Relaxed structures: WPtAu

Films of WPtAu were cut with (001), (100), (110) or (101) faces. Each has the bulk's composition, and bare surfaces. Indices refer to the conventional cell of the ordered crystal (P4/nmm). The in-plane lattice was held at the bulk's, and all atoms relaxed.

The (001) surface of WPtAu (P4/nmm), 12.3 Å film, relaxed in r2SCAN:
6
Lattice="2.7929 0 0 0 2.7929 0 0 0 23.1423" pbc="T T F"
Au 0 1.396 6.485
Pt 1.396 0 8.647
W 0 1.396 10.493
W 1.396 0 12.65
Pt 0 1.396 14.495
Au 1.396 0 16.657

The (001) surface of WPtAu (P4/nmm), 12.3 Å film, relaxed in PBEsol:
6
Lattice="2.7807 0 0 0 2.7807 0 0 0 23.1423" pbc="T T F"
Au 0 1.39 6.536
Pt 1.39 0 8.658
W 0 1.39 10.499
W 1.39 0 12.644
Pt 0 1.39 14.484
Au 1.39 0 16.607

The (100) surface of WPtAu (P4/nmm), 9.7 Å film, relaxed in r2SCAN:
21
Lattice="2.7929 0 0 0 12.4612 0 0 0 21.3422" pbc="T T F"
Au 1.396 5.077 6.523
Pt 1.396 9.651 6.561
W 1.396 0.836 6.735
Au 0 7.369 7.473
Pt 0 2.876 7.639
W 0 11.377 7.958
W 1.396 1.173 9.282
Au 1.396 5.192 9.272
Pt 1.396 9.487 9.329
Pt 0 3.036 10.671
Au 0 7.323 10.671
W 0 11.439 10.671
Pt 1.396 9.487 12.013
W 1.396 1.173 12.06
Au 1.396 5.192 12.07
W 0 11.377 13.384
Pt 0 2.876 13.703
Au 0 7.369 13.869
W 1.396 0.836 14.608
Au 1.396 5.077 14.819
Pt 1.396 9.651 14.781

The (100) surface of WPtAu (P4/nmm), 9.7 Å film, relaxed in PBEsol:
21
Lattice="2.7807 0 0 0 12.3192 0 0 0 21.3422" pbc="T T F"
Au 1.39 5.041 6.525
Pt 1.39 9.488 6.602
W 1.39 0.848 6.745
Au 0 7.26 7.628
Pt 0 2.876 7.685
W 0 11.256 7.951
W 1.39 1.164 9.293
Au 1.39 5.128 9.266
Pt 1.39 9.368 9.334
Pt 0 3.028 10.671
Au 0 7.226 10.671
W 0 11.308 10.671
W 1.39 1.164 12.049
Pt 1.39 9.368 12.009
Au 1.39 5.128 12.076
W 0 11.256 13.392
Pt 0 2.876 13.657
Au 0 7.26 13.714
W 1.39 0.848 14.598
Pt 1.39 9.488 14.74
Au 1.39 5.041 14.817

The (110) surface of WPtAu (P4/nmm), 9.8 Å film, relaxed in r2SCAN:
30
Lattice="12.4612 0 0 0 3.9497 0 0 0 20.8651" pbc="T T F"
Au 5.045 0.987 6.345
Au 7.417 2.962 6.345
Pt 9.564 0.987 6.502
Pt 2.898 2.962 6.502
W 0.955 0.987 6.743
W 11.506 2.962 6.743
Au 7.287 0.987 8.352
Au 5.174 2.962 8.352
Pt 2.978 0.987 8.471
W 11.353 0.987 8.492
W 1.108 2.962 8.492
Pt 9.483 2.962 8.471
W 1.098 0.987 10.433
Au 5.163 0.987 10.433
Pt 9.453 0.987 10.433
Pt 3.008 2.962 10.433
Au 7.298 2.962 10.433
W 11.363 2.962 10.433
Pt 2.978 0.987 12.394
W 11.353 0.987 12.373
W 1.108 2.962 12.373
Pt 9.483 2.962 12.394
Au 7.287 0.987 12.513
Au 5.174 2.962 12.513
W 0.955 0.987 14.122
W 11.506 2.962 14.122
Pt 9.564 0.987 14.363
Pt 2.898 2.962 14.363
Au 5.045 0.987 14.52
Au 7.417 2.962 14.52

The (110) surface of WPtAu (P4/nmm), 9.8 Å film, relaxed in PBEsol:
30
Lattice="12.3192 0 0 0 3.9325 0 0 0 20.8651" pbc="T T F"
Au 5.021 0.983 6.387
Au 7.298 2.949 6.387
Pt 9.413 0.983 6.53
Pt 2.906 2.949 6.53
W 0.954 0.983 6.729
W 11.365 2.949 6.729
Au 7.204 0.983 8.378
Au 5.116 2.949 8.378
Pt 2.956 0.983 8.476
W 11.219 0.983 8.487
W 1.1 2.949 8.487
Pt 9.363 2.949 8.476
W 1.087 0.983 10.433
Au 5.109 0.983 10.433
Pt 9.335 0.983 10.433
Pt 2.984 2.949 10.433
Au 7.211 2.949 10.433
W 11.232 2.949 10.433
Pt 2.956 0.983 12.389
W 11.219 0.983 12.378
W 1.1 2.949 12.378
Pt 9.363 2.949 12.389
Au 7.204 0.983 12.487
Au 5.116 2.949 12.487
W 0.954 0.983 14.136
W 11.365 2.949 14.136
Pt 9.413 0.983 14.335
Pt 2.906 2.949 14.335
Au 5.021 0.983 14.478
Au 7.298 2.949 14.478

The (101) surface of WPtAu (P4/nmm), 8.1 Å film, relaxed in r2SCAN:
18
Lattice="12.7704 0 0 0 2.7929 0 0 0 20.2605" pbc="T T F"
Pt 10.067 0 6.815
W 12.35 1.396 6.903
Au 7.377 1.396 6.951
Au 4.858 0 7.17
Pt 2.341 1.396 7.371
W 0.762 0 8.915
W 10.848 1.396 8.981
Pt 8.487 0 9.223
Au 3.758 0 9.93
Au 6.226 1.396 10.331
Pt 1.497 1.396 11.037
W 11.906 0 11.279
W 9.222 1.396 11.346
Pt 7.643 0 12.889
Au 5.126 1.396 13.091
Au 2.607 0 13.309
W 10.405 0 13.358
Pt 12.688 1.396 13.445

The (101) surface of WPtAu (P4/nmm), 8.1 Å film, relaxed in PBEsol:
18
Lattice="12.6292 0 0 0 2.7807 0 0 0 20.2605" pbc="T T F"
Pt 10.279 0 6.727
Au 7.612 1.39 6.699
W 12.542 1.39 6.999
Au 5.2 0 7.648
Pt 2.606 1.39 7.733
W 10.842 1.39 8.945
Pt 8.495 0 8.965
W 0.862 0 9.115
Au 6.225 1.39 10.095
Au 3.649 0 10.165
W 9.012 1.39 11.145
W 11.661 0 11.315
Pt 1.379 1.39 11.296
Pt 7.268 0 12.527
Au 4.674 1.39 12.612
W 9.961 0 13.262
Pt 12.224 1.39 13.533
Au 2.262 0 13.562
